Relaxed structures: PbSe

Films of PbSe with (001) faces were cut to different thicknesses. Each has the bulk's composition, and bare surfaces. The in-plane lattice was held at the bulk's, and all atoms relaxed.

The (001) surface of PbSe (Fm-3m), 9.2 Å film, relaxed in PBEsol (GPAW):
6
Lattice="4.3085 0 0 0 4.3085 0 0 0 19.1037" pbc="T T F"
Pb 0 0 6.627
Se 2.154 2.154 6.564
Se 0 0 9.552
Pb 2.154 2.154 9.552
Pb 0 0 12.477
Se 2.154 2.154 12.54

The (001) surface of PbSe (Fm-3m), 15.3 Å film, relaxed in PBEsol (GPAW):
10
Lattice="4.3085 0 0 0 4.3085 0 0 0 25.2074" pbc="T T F"
Pb 0 0 6.639
Se 2.154 2.154 6.571
Se 0 0 9.52
Pb 2.154 2.154 9.492
Pb 0 0 12.604
Se 2.154 2.154 12.604
Se 0 0 15.688
Pb 2.154 2.154 15.716
Pb 0 0 18.569
Se 2.154 2.154 18.637
